Relaxed structures: Ti2Co

In Ti2Co, every Ti atom was replaced by Zr or Nb. Each began in the structure of Ti2Co, and the atoms and the lattice relaxed within its symmetry.

Ti2Co (I4/mmm), spin-polarized, relaxed in LDA (VASP):
{"group": "I4/mmm", "cell": {"a": 2.922, "c": 9.33}, "sites": [["Co", "2a", 0, 0, 0], ["Ti", "4e", 0, 0, 0.3441]]}

Ti2Co (I4/mmm), spin-polarized, relaxed in N12 (VASP):
{"group": "I4/mmm", "cell": {"a": 2.965, "c": 9.408}, "sites": [["Co", "2a", 0, 0, 0], ["Ti", "4e", 0, 0, 0.3451]]}

Ti2Co (I4/mmm), spin-polarized, relaxed in LAK (VASP):
{"group": "I4/mmm", "cell": {"a": 3.064, "c": 9.772}, "sites": [["Co", "2a", 0, 0, 0], ["Ti", "4e", 0, 0, 0.3447]]}

Zr2Co (I4/mmm), spin-polarized, relaxed in LDA (VASP):
{"group": "I4/mmm", "cell": {"a": 3.166, "c": 10.215}, "sites": [["Co", "2a", 0, 0, 0], ["Zr", "4e", 0, 0, 0.3507]]}

Zr2Co (I4/mmm), spin-polarized, relaxed in N12 (VASP):
{"group": "I4/mmm", "cell": {"a": 3.21, "c": 10.377}, "sites": [["Co", "2a", 0, 0, 0], ["Zr", "4e", 0, 0, 0.3514]]}

Zr2Co (I4/mmm), spin-polarized, relaxed in LAK (VASP):
{"group": "I4/mmm", "cell": {"a": 3.282, "c": 11.115}, "sites": [["Co", "2a", 0, 0, 0], ["Zr", "4e", 0, 0, 0.3495]]}

Zr2Co (I4/mmm), spin-polarized, relaxed in HSE06 (our DFT code):
{"group": "I4/mmm", "cell": {"a": 3.237, "c": 10.913}, "sites": [["Co", "2a", 0, 0, 0], ["Zr", "4e", 0, 0, 0.3488]]}

Nb2Co (I4/mmm), spin-polarized, relaxed in r2SCAN (our DFT code):
{"group": "I4/mmm", "cell": {"a": 2.875, "c": 11.451}, "sites": [["Co", "2a", 0, 0, 0], ["Nb", "4e", 0, 0, 0.3513]]}

Nb2Co (I4/mmm), spin-polarized, relaxed in PBEsol (our DFT code):
{"group": "I4/mmm", "cell": {"a": 2.78, "c": 11.708}, "sites": [["Co", "2a", 0, 0, 0], ["Nb", "4e", 0, 0, 0.3517]]}

Nb2Co (I4/mmm), spin-polarized, relaxed in LDA (VASP):
{"group": "I4/mmm", "cell": {"a": 2.768, "c": 11.687}, "sites": [["Co", "2a", 0, 0, 0], ["Nb", "4e", 0, 0, 0.3519]]}

Nb2Co (I4/mmm), spin-polarized, relaxed in N12 (VASP):
{"group": "I4/mmm", "cell": {"a": 2.787, "c": 11.72}, "sites": [["Co", "2a", 0, 0, 0], ["Nb", "4e", 0, 0, 0.3521]]}

Nb2Co (I4/mmm), spin-polarized, relaxed in LAK (VASP):
{"group": "I4/mmm", "cell": {"a": 2.995, "c": 11.369}, "sites": [["Co", "2a", 0, 0, 0], ["Nb", "4e", 0, 0, 0.3499]]}

Nb2Co (I4/mmm), spin-polarized, relaxed in HSE06 (our DFT code):
{"group": "I4/mmm", "cell": {"a": 2.887, "c": 11.498}, "sites": [["Co", "2a", 0, 0, 0], ["Nb", "4e", 0, 0, 0.3499]]}

Zr2Co (I4/mmm), held on the lattice of Ti2Co, relaxed in r2SCAN (our DFT code):
{"group": "I4/mmm", "cell": {"a": 3.004, "c": 9.605}, "sites": [["Co", "2a", 0, 0, 0], ["Zr", "4e", 0, 0, 0.3478]]}

Zr2Co (I4/mmm), held on the lattice of Ti2Co, relaxed in PBEsol (our DFT code):
{"group": "I4/mmm", "cell": {"a": 2.953, "c": 9.454}, "sites": [["Co", "2a", 0, 0, 0], ["Zr", "4e", 0, 0, 0.3472]]}

Zr2Co (I4/mmm), held on the lattice of Ti2Co, relaxed in LDA (VASP):
{"group": "I4/mmm", "cell": {"a": 2.922, "c": 9.33}, "sites": [["Co", "2a", 0, 0, 0], ["Zr", "4e", 0, 0, 0.3469]]}

Zr2Co (I4/mmm), held on the lattice of Ti2Co, relaxed in N12 (VASP):
{"group": "I4/mmm", "cell": {"a": 2.965, "c": 9.408}, "sites": [["Co", "2a", 0, 0, 0], ["Zr", "4e", 0, 0, 0.3484]]}

Zr2Co (I4/mmm), held on the lattice of Ti2Co, relaxed in LAK (VASP):
{"group": "I4/mmm", "cell": {"a": 3.064, "c": 9.771}, "sites": [["Co", "2a", 0, 0, 0], ["Zr", "4e", 0, 0, 0.3477]]}

Zr2Co (I4/mmm), held on the lattice of Ti2Co, relaxed in HSE06 (our DFT code):
{"group": "I4/mmm", "cell": {"a": 3.027, "c": 9.689}, "sites": [["Co", "2a", 0, 0, 0], ["Zr", "4e", 0, 0, 0.3476]]}
